Relaxed structures: Ag

In pure Ag, a fraction x of the Ag atoms was replaced by Cu. Every composition used one cell of 8 atoms, and the atoms and the lattice relaxed.

Ag (P63/mmc), relaxed in optB88-vdW (SIESTA):
{"group": "P6_3/mmc", "cell": {"a": 2.935, "c": 4.79}, "sites": [["Ag", "2d", "1/3", "2/3", 0.75]]}

CuAg3 (P63/mmc), relaxed in r2SCAN (VASP):
{"group": "P6_3/mmc", "cell": {"a": 5.669, "c": 4.59}, "sites": [["Ag", "6h", 0.1695, 0.339, 0.75], ["Cu", "2c", "1/3", "2/3", 0.25]]}

CuAg3 (P63/mmc), relaxed in PBEsol (VASP):
{"group": "P6_3/mmc", "cell": {"a": 5.594, "c": 4.553}, "sites": [["Ag", "6h", 0.1692, 0.3384, 0.75], ["Cu", "2c", "1/3", "2/3", 0.25]]}

CuAg3 (P63/mmc), relaxed in optB88-vdW (SIESTA):
{"group": "P6_3/mmc", "cell": {"a": 5.721, "c": 4.645}, "sites": [["Ag", "6h", 0.1694, 0.3388, 0.75], ["Cu", "2c", "1/3", "2/3", 0.25]]}

CuAg (Pmma), relaxed in r2SCAN (VASP):
{"group": "Pmma", "cell": {"a": 4.445, "b": 2.791, "c": 4.664}, "sites": [["Ag", "2f", 0.25, 0.5, 0.1851], ["Cu", "2e", 0.25, 0, 0.6709]]}

CuAg (Pmma), relaxed in optB88-vdW (SIESTA):
{"group": "Pmma", "cell": {"a": 4.491, "b": 2.818, "c": 4.731}, "sites": [["Ag", "2f", 0.25, 0.5, 0.1834], ["Cu", "2e", 0.25, 0, 0.6685]]}

Cu7Ag (P-6m2), relaxed in r2SCAN (VASP):
{"group": "P-6m2", "cell": {"a": 5.196, "c": 4.2}, "sites": [["Ag", "1f", "2/3", "1/3", 0.5], ["Cu", "1c", "1/3", "2/3", 0], ["Cu", "3j", 0.3204, 0.1602, 0], ["Cu", "3k", 0.1673, 0.3345, 0.5]]}

Cu7Ag (P-6m2), relaxed in PBEsol (VASP):
{"group": "P-6m2", "cell": {"a": 5.167, "c": 4.185}, "sites": [["Ag", "1f", "2/3", "1/3", 0.5], ["Cu", "1c", "1/3", "2/3", 0], ["Cu", "3j", 0.3217, 0.1609, 0], ["Cu", "3k", 0.1672, 0.3344, 0.5]]}

Cu7Ag (P-6m2), relaxed in optB88-vdW (SIESTA):
{"group": "P-6m2", "cell": {"a": 5.248, "c": 4.259}, "sites": [["Ag", "1f", "2/3", "1/3", 0.5], ["Cu", "1c", "1/3", "2/3", 0], ["Cu", "3j", 0.3206, 0.1603, 0], ["Cu", "3k", 0.1672, 0.3345, 0.5]]}

Cu (P63/mmc), relaxed in optB88-vdW (SIESTA):
{"group": "P6_3/mmc", "cell": {"a": 2.556, "c": 4.179}, "sites": [["Cu", "2c", "1/3", "2/3", 0.25]]}
